Relaxed structures: NaLiCO3

In NaLiCO3, one O atom in 18 (5-fold site) was replaced by N or Cl. All runs used one cell of 36 atoms, in which the atoms and the lattice relaxed.

NaLiCO3 (P-62m), relaxed in HSE06:
{"group": "P-62m", "cell": {"a": 8.297, "c": 3.373}, "sites": [["C", "1a", 0, 0, 0], ["C", "2d", "1/3", "2/3", 0.5], ["Li", "3g", 0, 0.2867, 0.5], ["Na", "3f", 0, 0.6518, 0], ["O", "3f", 0, 0.1543, 0], ["O", "6k", 0.2376, 0.7491, 0.5]]}

NaLiCO3 (P-62m), relaxed in PBEsol:
{"group": "P-62m", "cell": {"a": 8.314, "c": 3.341}, "sites": [["C", "1a", 0, 0, 0], ["C", "2d", "1/3", "2/3", 0.5], ["Li", "3g", 0, 0.2871, 0.5], ["Na", "3f", 0, 0.6516, 0], ["O", "3f", 0, 0.1552, 0], ["O", "6k", 0.2368, 0.7493, 0.5]]}

NaLiCO3 (P-62m), relaxed in r2SCAN:
{"group": "P-62m", "cell": {"a": 8.303, "c": 3.317}, "sites": [["C", "1a", 0, 0, 0], ["C", "2d", "1/3", "2/3", 0.5], ["Li", "3g", 0, 0.2871, 0.5], ["Na", "3f", 0, 0.6524, 0], ["O", "3f", 0, 0.1549, 0], ["O", "6k", 0.2372, 0.7494, 0.5]]}

NaLiCO3 (P-62m), relaxed in r2SCAN+D4:
{"group": "P-62m", "cell": {"a": 8.297, "c": 3.299}, "sites": [["C", "1a", 0, 0, 0], ["C", "2d", "1/3", "2/3", 0.5], ["Li", "3g", 0, 0.2872, 0.5], ["Na", "3f", 0, 0.6531, 0], ["O", "3f", 0, 0.1549, 0], ["O", "6k", 0.2377, 0.75, 0.5]]}

N substituting for O (5-fold site) in NaLiCO3 (P-62m), 1 in 18, spin-polarized, relaxed in HSE06:
{"group": "Amm2", "cell": {"a": 6.782, "b": 14.407, "c": 8.297}, "sites": [["C", "2a", 0, 0, 0.0051], ["C", "2b", 0.5, 0, 0.9985], ["C", "8f", 0.2508, 0.167, 0.5001], ["Li", "4c", 0.255, 0, 0.7112], ["Li", "8f", 0.2508, 0.1425, 0.1424], ["N", "2a", 0, 0, 0.8476], ["Na", "2a", 0, 0, 0.3531], ["Na", "2b", 0.5, 0, 0.3459], ["Na", "4d", 0, 0.1807, 0.8219], ["Na", "4e", 0.5, 0.1735, 0.8267], ["O", "2b", 0.5, 0, 0.8444], ["O", "4d", 0, 0.0779, 0.0817], ["O", "4e", 0.5, 0.077, 0.076], ["O", "8f", 0.2496, 0.2441, 0.9926], ["O", "8f", 0.2509, 0.1189, 0.3702], ["O", "8f", 0.2514, 0.1264, 0.6374]]}

N substituting for O (5-fold site) in NaLiCO3 (P-62m), 1 in 18, spin-polarized, relaxed in PBEsol:
{"group": "Amm2", "cell": {"a": 6.718, "b": 14.418, "c": 8.322}, "sites": [["C", "2a", 0, 0, 0.0053], ["C", "2b", 0.5, 0, 0.9985], ["C", "8f", 0.2508, 0.1671, 0.4996], ["Li", "4c", 0.2534, 0, 0.7116], ["Li", "8f", 0.2515, 0.1429, 0.1426], ["N", "2a", 0, 0, 0.8485], ["Na", "2a", 0, 0, 0.3559], ["Na", "2b", 0.5, 0, 0.3465], ["Na", "4d", 0, 0.1797, 0.8211], ["Na", "4e", 0.5, 0.1734, 0.8262], ["O", "2b", 0.5, 0, 0.8437], ["O", "4d", 0, 0.0782, 0.0836], ["O", "4e", 0.5, 0.0775, 0.0764], ["O", "8f", 0.2496, 0.2434, 0.9921], ["O", "8f", 0.2508, 0.1186, 0.3691], ["O", "8f", 0.2515, 0.1261, 0.6376]]}

N substituting for O (5-fold site) in NaLiCO3 (P-62m), 1 in 18, spin-polarized, relaxed in r2SCAN:
{"group": "Amm2", "cell": {"a": 6.673, "b": 14.413, "c": 8.307}, "sites": [["C", "2a", 0, 0, 0.0054], ["C", "2b", 0.5, 0, 0.9983], ["C", "8f", 0.2509, 0.1671, 0.5], ["Li", "4c", 0.2549, 0, 0.7106], ["Li", "8f", 0.2512, 0.1427, 0.1426], ["N", "2a", 0, 0, 0.8481], ["Na", "2a", 0, 0, 0.3531], ["Na", "2b", 0.5, 0, 0.3452], ["Na", "4d", 0, 0.1801, 0.8218], ["Na", "4e", 0.5, 0.1732, 0.8269], ["O", "2b", 0.5, 0, 0.8438], ["O", "4d", 0, 0.0781, 0.0827], ["O", "4e", 0.5, 0.0772, 0.0761], ["O", "8f", 0.2498, 0.2437, 0.9929], ["O", "8f", 0.251, 0.1189, 0.3694], ["O", "8f", 0.2514, 0.1261, 0.6376]]}

N substituting for O (5-fold site) in NaLiCO3 (P-62m), 1 in 18, spin-polarized, relaxed in r2SCAN+D4:
{"group": "Amm2", "cell": {"a": 6.64, "b": 14.401, "c": 8.299}, "sites": [["C", "2a", 0, 0, 0.0053], ["C", "2b", 0.5, 0, 0.9983], ["C", "8f", 0.251, 0.167, 0.5], ["Li", "4c", 0.2549, 0, 0.7104], ["Li", "8f", 0.2512, 0.1429, 0.1427], ["N", "2a", 0, 0, 0.8479], ["Na", "2a", 0, 0, 0.3521], ["Na", "2b", 0.5, 0, 0.3442], ["Na", "4d", 0, 0.1795, 0.8224], ["Na", "4e", 0.5, 0.1727, 0.8274], ["O", "2b", 0.5, 0, 0.8437], ["O", "4d", 0, 0.0781, 0.0827], ["O", "4e", 0.5, 0.0773, 0.0761], ["O", "8f", 0.2498, 0.2436, 0.993], ["O", "8f", 0.2511, 0.1189, 0.3693], ["O", "8f", 0.2515, 0.126, 0.6376]]}

Cl substituting for O (5-fold site) in NaLiCO3 (P-62m), 1 in 18, spin-polarized, relaxed in HSE06:
36
Lattice="-0.0009 0 7.3286 8.3851 0 -0.0021 -4.1926 7.0305 0.0011" pbc="T T T"
Na 3.447 0.003 0.056
O 0.825 1.138 0.136
Na -1.378 2.593 0.14
Na 2.814 4.443 0.139
O -3.368 5.899 0.137
C 0.668 0.003 0.583
O 5.365 1.838 1.816
O 1.173 5.199 1.817
Li 5.928 0.003 1.915
C 4.216 2.381 1.927
C 0.024 4.656 1.928
O 3.155 1.66 1.993
Li 1.264 2.024 2.046
O -0.077 3.374 1.951
O 4.115 3.662 1.95
Li -2.929 5.013 2.047
O -1.038 5.377 1.994
O 7.132 0.003 3.481
Na -1.446 2.455 3.636
Na 2.747 4.582 3.635
C 0.016 0.003 3.675
Na 2.918 0.003 3.811
O 0.649 1.112 3.772
O 4.841 5.925 3.771
Li 5.687 0.003 4.805
O 5.027 1.815 4.759
O 0.834 5.222 4.76
C 4.045 2.378 5.34
C -0.148 4.658 5.341
Li 1.143 1.976 5.536
Li 5.335 5.061 5.535
O 3.006 1.686 5.646
O -0.122 3.401 5.618
O 4.07 3.636 5.617
O -1.187 5.351 5.647
Cl 6.339 0.003 6.936

Cl substituting for O (5-fold site) in NaLiCO3 (P-62m), 1 in 18, spin-polarized, relaxed in PBEsol:
36
Lattice="-0.0315 0 7.2369 8.3921 0 -0.0371 -4.1961 7.0389 0.0186" pbc="T T T"
Na 3.469 0.003 0.074
O 0.832 1.146 0.134
Na -1.414 2.612 0.126
Na 2.782 4.433 0.107
O -3.364 5.899 0.152
C 0.659 0.003 0.585
O 5.356 1.828 1.736
Li 5.943 0.003 1.844
O 1.16 5.218 1.755
C 4.203 2.379 1.88
O -0.089 3.375 1.927
O 4.107 3.67 1.908
C 0.007 4.666 1.899
O 3.133 1.656 1.972
Li 1.245 2.017 2.015
Li -2.951 5.028 2.034
O -1.063 5.389 1.991
O 7.114 0.003 3.398
C 0 0.003 3.628
Na -1.46 2.465 3.596
Na 2.736 4.581 3.577
O 0.637 1.121 3.729
O 4.833 5.924 3.71
Na 2.902 0.003 3.76
Li 5.667 0.003 4.699
O 5.02 1.814 4.671
O 0.824 5.231 4.689
C 4.033 2.381 5.263
C -0.163 4.665 5.282
Li 1.124 1.969 5.475
O 4.057 3.649 5.536
Li 5.32 5.076 5.456
O 2.991 1.681 5.585
O -0.139 3.396 5.555
O -1.205 5.364 5.604
Cl 6.37 0.003 6.804

Cl substituting for O (5-fold site) in NaLiCO3 (P-62m), 1 in 18, spin-polarized, relaxed in r2SCAN:
36
Lattice="-0.0351 0 7.2145 8.3718 0 -0.0412 -4.1859 7.0192 0.0206" pbc="T T T"
Na 3.478 0.003 0.089
O 0.829 1.143 0.146
Na -1.412 2.614 0.125
Na 2.774 4.411 0.104
O -3.356 5.882 0.167
C 0.707 0.003 0.608
O 5.337 1.821 1.705
O 1.151 5.204 1.725
Li 5.935 0.003 1.804
C 4.19 2.372 1.872
O -0.09 3.368 1.93
O 4.096 3.658 1.909
C 0.004 4.654 1.893
O 3.125 1.651 1.978
Li 1.24 2.012 2.019
Li -2.946 5.014 2.039
O -1.061 5.375 1.999
O 7.1 0.003 3.355
C -0.002 0.003 3.62
Na -1.46 2.455 3.584
Na 2.726 4.571 3.564
O 0.629 1.117 3.732
O 4.815 5.909 3.711
Na 2.896 0.003 3.763
Li 5.643 0.003 4.643
O 4.975 1.804 4.612
O 0.789 5.221 4.632
C 4.016 2.371 5.241
C -0.17 4.655 5.261
Li 1.113 1.95 5.477
O -0.129 3.392 5.54
O 4.057 3.634 5.52
Li 5.299 5.075 5.457
O 2.984 1.678 5.593
O -1.202 5.347 5.614
Cl 6.357 0.003 6.738

Cl substituting for O (5-fold site) in NaLiCO3 (P-62m), 1 in 18, spin-polarized, relaxed in r2SCAN+D4:
36
Lattice="-0.0497 0 7.162 8.3641 0 -0.058 -4.1821 7.0236 0.029" pbc="T T T"
Na 3.472 0.003 0.084
O 0.842 1.142 0.144
Na -1.434 2.613 0.109
Na 2.749 4.417 0.08
O -3.34 5.888 0.173
C 0.702 0.003 0.602
O 5.315 1.816 1.665
O 1.133 5.214 1.694
Li 5.925 0.003 1.768
C 4.173 2.371 1.849
O -0.1 3.373 1.914
O 4.082 3.657 1.885
C -0.009 4.659 1.878
O 3.108 1.653 1.971
Li 1.228 2.018 2.004
Li -2.954 5.012 2.033
O -1.074 5.377 2
O 7.082 0.003 3.308
Na 2.72 4.583 3.529
C -0.013 0.003 3.594
Na -1.462 2.447 3.558
Na 2.868 0.003 3.728
O 0.618 1.116 3.708
O 4.8 5.914 3.679
Li 5.625 0.003 4.59
O 4.978 1.811 4.579
O 0.796 5.219 4.608
C 4.015 2.376 5.201
C -0.167 4.654 5.23
Li 1.109 1.95 5.443
Li 5.291 5.08 5.414
O 2.981 1.683 5.547
O -0.129 3.392 5.509
O 4.053 3.638 5.48
O -1.201 5.347 5.576
Cl 6.363 0.003 6.671
